Relaxed structures: FeCo3

Biaxial strain was applied to FeCo3 in the (001) plane. Positive strain is tensile. Indices refer to the conventional cell of the ordered crystal (Pmm2). On the hexagonal axes of the simpler crystal in which Fe and Co aren't told apart, (001) is of the type {10-10}. The atoms and the rest of the lattice relaxed, so that the only stress is the imposed one.

FeCo3 (Pmm2), spin-polarized, relaxed in PBEsol (GPAW):
{"group": "Pmm2", "cell": {"a": 2.467, "b": 4.048, "c": 4.269}, "sites": [["Co", "1a", 0, 0, 0.3345], ["Co", "1b", 0, 0.5, 0.6678], ["Co", "1c", 0.5, 0, 0.8304], ["Fe", "1d", 0.5, 0.5, 0.1673]]}

FeCo3 (Pmm2), spin-polarized, relaxed in rev-vdW-DF2 (VASP):
{"group": "Pmm2", "cell": {"a": 2.477, "b": 4.058, "c": 4.284}, "sites": [["Co", "1a", 0, 0, 0.3345], ["Co", "1b", 0, 0.5, 0.668], ["Co", "1c", 0.5, 0, 0.8301], ["Fe", "1d", 0.5, 0.5, 0.1674]]}

FeCo3 (Pmm2), -1% biaxial strain in the (001) plane, spin-polarized, relaxed in PBEsol (GPAW):
{"group": "Pmm2", "cell": {"a": 2.442, "b": 4.007, "c": 4.308}, "sites": [["Co", "1a", 0, 0, 0.338], ["Co", "1b", 0, 0.5, 0.6645], ["Co", "1c", 0.5, 0, 0.8339], ["Fe", "1d", 0.5, 0.5, 0.1636]]}

FeCo3 (Pmm2), -1% biaxial strain in the (001) plane, spin-polarized, relaxed in rev-vdW-DF2 (VASP):
{"group": "Pmm2", "cell": {"a": 2.452, "b": 4.017, "c": 4.325}, "sites": [["Co", "1a", 0, 0, 0.3385], ["Co", "1b", 0, 0.5, 0.6644], ["Co", "1c", 0.5, 0, 0.8339], ["Fe", "1d", 0.5, 0.5, 0.1632]]}

FeCo3 (Pmm2), -0.5% biaxial strain in the (001) plane, spin-polarized, relaxed in PBEsol (GPAW):
{"group": "Pmm2", "cell": {"a": 2.455, "b": 4.027, "c": 4.289}, "sites": [["Co", "1a", 0, 0, 0.3364], ["Co", "1b", 0, 0.5, 0.666], ["Co", "1c", 0.5, 0, 0.8323], ["Fe", "1d", 0.5, 0.5, 0.1653]]}

FeCo3 (Pmm2), -0.5% biaxial strain in the (001) plane, spin-polarized, relaxed in rev-vdW-DF2 (VASP):
{"group": "Pmm2", "cell": {"a": 2.464, "b": 4.037, "c": 4.304}, "sites": [["Co", "1a", 0, 0, 0.3365], ["Co", "1b", 0, 0.5, 0.6662], ["Co", "1c", 0.5, 0, 0.832], ["Fe", "1d", 0.5, 0.5, 0.1653]]}

FeCo3 (Pmm2), +0.5% biaxial strain in the (001) plane, spin-polarized, relaxed in PBEsol (GPAW):
{"group": "Pmm2", "cell": {"a": 2.479, "b": 4.068, "c": 4.25}, "sites": [["Co", "1a", 0, 0, 0.3324], ["Co", "1b", 0, 0.5, 0.6696], ["Co", "1c", 0.5, 0, 0.8285], ["Fe", "1d", 0.5, 0.5, 0.1695]]}

FeCo3 (Pmm2), +0.5% biaxial strain in the (001) plane, spin-polarized, relaxed in rev-vdW-DF2 (VASP):
{"group": "Pmm2", "cell": {"a": 2.489, "b": 4.078, "c": 4.264}, "sites": [["Co", "1a", 0, 0, 0.3322], ["Co", "1b", 0, 0.5, 0.6699], ["Co", "1c", 0.5, 0, 0.8282], ["Fe", "1d", 0.5, 0.5, 0.1697]]}

FeCo3 (Pmm2), +1% biaxial strain in the (001) plane, spin-polarized, relaxed in PBEsol (GPAW):
{"group": "Pmm2", "cell": {"a": 2.492, "b": 4.088, "c": 4.231}, "sites": [["Co", "1a", 0, 0, 0.3301], ["Co", "1b", 0, 0.5, 0.6716], ["Co", "1c", 0.5, 0, 0.8265], ["Fe", "1d", 0.5, 0.5, 0.1718]]}

FeCo3 (Pmm2), +1% biaxial strain in the (001) plane, spin-polarized, relaxed in rev-vdW-DF2 (VASP):
{"group": "Pmm2", "cell": {"a": 2.501, "b": 4.098, "c": 4.243}, "sites": [["Co", "1a", 0, 0, 0.3297], ["Co", "1b", 0, 0.5, 0.6721], ["Co", "1c", 0.5, 0, 0.826], ["Fe", "1d", 0.5, 0.5, 0.1723]]}

FeCo3 (Pmm2), +1% biaxial strain in the (001) plane, other dimensions held, spin-polarized, relaxed in PBEsol (GPAW):
{"group": "Pmm2", "cell": {"a": 2.492, "b": 4.088, "c": 4.27}, "sites": [["Co", "1a", 0, 0, 0.3321], ["Co", "1b", 0, 0.5, 0.67], ["Co", "1c", 0.5, 0, 0.828], ["Fe", "1d", 0.5, 0.5, 0.1699]]}

FeCo3 (Pmm2), +1% biaxial strain in the (001) plane, other dimensions held, spin-polarized, relaxed in rev-vdW-DF2 (VASP):
{"group": "Pmm2", "cell": {"a": 2.501, "b": 4.098, "c": 4.284}, "sites": [["Co", "1a", 0, 0, 0.3319], ["Co", "1b", 0, 0.5, 0.6702], ["Co", "1c", 0.5, 0, 0.8277], ["Fe", "1d", 0.5, 0.5, 0.1701]]}
